Relaxed structures: Ru6Co4CuNi

In Ru6Co4CuNi, every Co atom was replaced by Al or Rh. Each began in the structure of Ru6Co4CuNi, and the atoms and the lattice relaxed within its symmetry.

Ru6Co4CuNi (P3m1), spin-polarized, relaxed in r2SCAN:
{"group": "P3m1", "cell": {"a": 2.643, "c": 24.678}, "sites": [["Co", "1a", 0, 0, 0.129], ["Co", "1a", 0, 0, 0.6319], ["Co", "1b", "1/3", "2/3", 0.2044], ["Co", "1b", "1/3", "2/3", 0.708], ["Cu", "1a", 0, 0, 0.2868], ["Ni", "1a", 0, 0, 0.7868], ["Ru", "1a", 0, 0, 0.4602], ["Ru", "1a", 0, 0, 0.9572], ["Ru", "1b", "1/3", "2/3", 0.043], ["Ru", "1b", "1/3", "2/3", 0.3751], ["Ru", "1b", "1/3", "2/3", 0.546], ["Ru", "1b", "1/3", "2/3", 0.8715]]}

Ru6Co4CuNi (P3m1), spin-polarized, relaxed in PBEsol:
{"group": "P3m1", "cell": {"a": 2.628, "c": 24.456}, "sites": [["Co", "1a", 0, 0, 0.1284], ["Co", "1a", 0, 0, 0.6315], ["Co", "1b", "1/3", "2/3", 0.2043], ["Co", "1b", "1/3", "2/3", 0.7081], ["Cu", "1a", 0, 0, 0.2863], ["Ni", "1a", 0, 0, 0.7865], ["Ru", "1a", 0, 0, 0.4604], ["Ru", "1a", 0, 0, 0.9573], ["Ru", "1b", "1/3", "2/3", 0.0441], ["Ru", "1b", "1/3", "2/3", 0.3749], ["Ru", "1b", "1/3", "2/3", 0.5471], ["Ru", "1b", "1/3", "2/3", 0.8711]]}

Ru6Al4CuNi (P3m1), relaxed in PBEsol:
{"group": "P3m1", "cell": {"a": 2.723, "c": 25.112}, "sites": [["Al", "1a", 0, 0, 0.1198], ["Al", "1a", 0, 0, 0.6242], ["Al", "1b", "1/3", "2/3", 0.2126], ["Al", "1b", "1/3", "2/3", 0.7173], ["Cu", "1a", 0, 0, 0.292], ["Ni", "1a", 0, 0, 0.7911], ["Ru", "1a", 0, 0, 0.4587], ["Ru", "1a", 0, 0, 0.9545], ["Ru", "1b", "1/3", "2/3", 0.0381], ["Ru", "1b", "1/3", "2/3", 0.3773], ["Ru", "1b", "1/3", "2/3", 0.5419], ["Ru", "1b", "1/3", "2/3", 0.8724]]}

Ru6Rh4CuNi (P3m1), relaxed in PBEsol:
{"group": "P3m1", "cell": {"a": 2.676, "c": 25.337}, "sites": [["Cu", "1a", 0, 0, 0.2926], ["Ni", "1a", 0, 0, 0.7932], ["Rh", "1a", 0, 0, 0.123], ["Rh", "1a", 0, 0, 0.6266], ["Rh", "1b", "1/3", "2/3", 0.2093], ["Rh", "1b", "1/3", "2/3", 0.713], ["Ru", "1a", 0, 0, 0.4584], ["Ru", "1a", 0, 0, 0.9551], ["Ru", "1b", "1/3", "2/3", 0.0383], ["Ru", "1b", "1/3", "2/3", 0.3767], ["Ru", "1b", "1/3", "2/3", 0.5413], ["Ru", "1b", "1/3", "2/3", 0.8726]]}

Ru6Al4CuNi (P3m1), held on the lattice of Ru6Co4CuNi, relaxed in r2SCAN:
{"group": "P3m1", "cell": {"a": 2.643, "c": 24.68}, "sites": [["Al", "1a", 0, 0, 0.1224], ["Al", "1a", 0, 0, 0.6263], ["Al", "1b", "1/3", "2/3", 0.2117], ["Al", "1b", "1/3", "2/3", 0.716], ["Cu", "1a", 0, 0, 0.2898], ["Ni", "1a", 0, 0, 0.7894], ["Ru", "1a", 0, 0, 0.4587], ["Ru", "1a", 0, 0, 0.9552], ["Ru", "1b", "1/3", "2/3", 0.0404], ["Ru", "1b", "1/3", "2/3", 0.3754], ["Ru", "1b", "1/3", "2/3", 0.5436], ["Ru", "1b", "1/3", "2/3", 0.8712]]}

Ru6Al4CuNi (P3m1), held on the lattice of Ru6Co4CuNi, relaxed in PBEsol:
{"group": "P3m1", "cell": {"a": 2.628, "c": 24.456}, "sites": [["Al", "1a", 0, 0, 0.1228], ["Al", "1a", 0, 0, 0.6263], ["Al", "1b", "1/3", "2/3", 0.212], ["Al", "1b", "1/3", "2/3", 0.7159], ["Cu", "1a", 0, 0, 0.2898], ["Ni", "1a", 0, 0, 0.7894], ["Ru", "1a", 0, 0, 0.4585], ["Ru", "1a", 0, 0, 0.9553], ["Ru", "1b", "1/3", "2/3", 0.0405], ["Ru", "1b", "1/3", "2/3", 0.375], ["Ru", "1b", "1/3", "2/3", 0.5434], ["Ru", "1b", "1/3", "2/3", 0.8712]]}
